Monoclinic Ag2MnV3O10 from first principles

The starting structure is that of LiV2O5 (Pm), with the V on one of its sites replaced by Mn, and Li replaced by Ag.

Method
VASP relaxed the atoms and the lattice in PBE+U, with PBE PAW potentials (O, V_pv, Mn_pv, Ag), a 520 eV cutoff, Gaussian smearing of 0.05 eV, U = 3.25 eV on V d, U = 3.9 eV on Mn d and 5×6×2 k-points along the computed cell's own vectors. r2SCAN was run once at that geometry, with no U, from the same starting spins. The spins are collinear and spin–orbit coupling is left out, so no moment has an orbital part. An atom's moment is the part within a sphere round it, so the atoms' moments needn't add up to the cell's. In a test, such moments on V to Ni lay typically 0.2 to 0.4 μB from measured ordered moments. In a test, a search of spin orders like the one below ended with antiparallel spins for three in four known antiferromagnets, and with parallel ones for seven in eight ferromagnets.

Computing times, on virtual CPUs of a shared Intel Xeon server
Method | k-points | Work | Runs | Total CPU time
PBE+U (VASP) | 5×6×2 | 1 cell of 16 atoms, relaxed | 11 | 2.7 h
r2SCAN (VASP) | 5×6×2 | 1 cell of 16 atoms, fixed geometry | 1 | 43 min
A total includes any relaxation, mostly from another method's geometry, and further runs for band edges, spin states, other properties or references, whose cells and meshes can differ.

In a metal, r2SCAN tends to overstate moments. The PBE+U formation energy is against the pure elements, each relaxed by the same method but with no U on V or Mn. It includes the fitted corrections of Wang et al. (2021) that the Materials Project uses: −0.687 eV for each O, −1.700 eV for each V and −1.668 eV for each Mn. In a test on known compounds, such values lay typically 0.05 eV per atom from measured enthalpies, and over 0.18 in one case of ten. It doesn't show whether the crystal is stable against other compounds.

Structure
The crystal is monoclinic, Pm (No. 6), with a = 5.177 Å, b = 3.645 Å, c = 11.651 Å, β = 92.2°. These and the sites are of the conventional cell, and the computed one has 16 atoms.

Element | Site | Position | Spin moment in PBE+U (μB) | Spin moment in r2SCAN (μB)
O | 1a | 0.5406, 0, 0.8589 | −0.29 | −0.20
O | 1b | 0.4323, 1/2, 0.3799 | −0.09 | −0.09
O | 1b | 0.4025, 1/2, 0.1252 | −0.01 | −0.02
O | 1a | 0.6269, 0, 0.6102 | 0.00 | 0.01
O | 1a | 0.0046, 0, 0.0777 | −0.04 | −0.02
O | 1b | 0.0387, 1/2, 0.5702 | −0.01 | −0.01
O | 1b | 0.9538, 1/2, 0.9393 | −0.07 | −0.03
O | 1a | 0.0028, 0, 0.4290 | −0.03 | −0.02
O | 1b | 0.9604, 1/2, 0.2473 | −0.05 | −0.05
O | 1a | 0.0700, 0, 0.7456 | −0.06 | −0.02
V | 1b | 0.1161, 1/2, 0.4036 | 0.92 | 0.76
V | 1b | 0.0841, 1/2, 0.1068 | 0.14 | 0.22
V | 1a | 0.9388, 0, 0.6006 | 0.01 | 0.02
Mn | 1a | 0.8735, 0, 0.9111 | 3.75 | 3.50
Ag | 1a | 0.6027, 0, 0.2638 | −0.02 | −0.02
Ag | 1b | 0.3523, 1/2, 0.7884 | −0.26 | −0.19

Results
Net spin moment of the 16-atom cell: PBE+U gives 4.00 μB, r2SCAN gives 4.00 μB
Formation energy: PBE+U gives −1.833 eV/atom
Volume: PBE+U gives 13.73 Å³ per atom

In PBE+U the state given has parallel spins, and no gap or one of under 0.1 eV. Its spins started with sizes of 3 μB on V and 5 μB on Mn. The crystal was first relaxed from a start with parallel spins, and one other pattern of signs was then tried at that geometry. The first state is the one given. The other had antiparallel spins that don't cancel, with a net moment of 2.27 μB for this cell, and lay 6 meV per atom of Mn or V above it. So small a difference leaves the true order open. The relaxation kept the symmetry of the atoms and their starting spins. Any distortions of under 0.02 Å were then averaged out.